Computed properties of Cs2NaLuBr6 (Fm-3m)

Cs2NaLuBr6 was derived from Cs2NaLuCl6 (Fm-3m) by replacing Cl by Br.

How was it computed?
VASP relaxed the cell in HSE06, with PBE PAW potentials (Na_pv, Br, Cs_sv, Lu), a 500 eV cutoff, Gaussian smearing of 0.02 eV, 25% exact exchange screened at 0.2 1/Å, and energies, forces and stresses corrected to twice the k-points along each axis by r2SCAN's change. A copy was also relaxed with r2SCAN (VASP) and the machine-learned potential PET-MAD-S 1.6+D3(BJ).

Computing times, on virtual CPUs of a shared Intel Xeon server
Method | k-points | One run
HSE06 (VASP) | 3×3×3 | 5.7 min on 12 CPUs
r2SCAN (VASP) | 5×5×5 | 4.7 min on 2 CPUs
LAK (VASP) | 5×5×5 | 16 min on 1 CPU
RS-DDH (VASP) | 3×3×3 | 5 min on 8 CPUs
PET-MAD-S 1.6+D3(BJ) | n/a | under 1 s on 1 CPU
One run is the wall time to compute the 10-atom cell from scratch, at fixed geometry with those k-points, plus any analysis of its bands, orbitals and charges, which differs between methods. One run of RS-DDH (VASP) leaves out the run for its permittivity. Semilocal runs correct the energies, forces and stresses of HSE06 (VASP) for a coarse k-mesh, and a single run's time leaves them out.

The formation energy's elemental references include the Br2 molecule.

Where are the atoms?
{"space_group": "Fm-3m (No. 225)", "abc_angstrom": [11.367, 11.367, 11.367], "angles": [90, 90, 90], "sites": [["Na", "4a", 0, 0, 0], ["Br", "24e", 0, 0, 0.2584], ["Cs", "8c", 0.25, 0.25, 0.25], ["Lu", "4b", 0, 0, 0.5]]}

What does the calculation predict?
Method | Band gap (eV) | Formation energy (eV/atom) | Volume per atom (Å³) | Bulk modulus (GPa)
HSE06 | 5.56 | −2.044 | 36.72 | n/a
r2SCAN | 5.06 | −2.198 | 35.54 | n/a
PET-MAD-S 1.6+D3(BJ) | n/a | −2.274 | 34.36 | 19

In HSE06 the gap is direct; the valence edge is mainly Br p.

What has been measured?
The measured lattice constant a is 11.23 Å (quoted by Birowosuto et al., 2006), while HSE06 gives 11.367 Å.

What is known of its stability?
At 0 K, PBEsol in the program VASP finds a vibration that is very soft or unstable.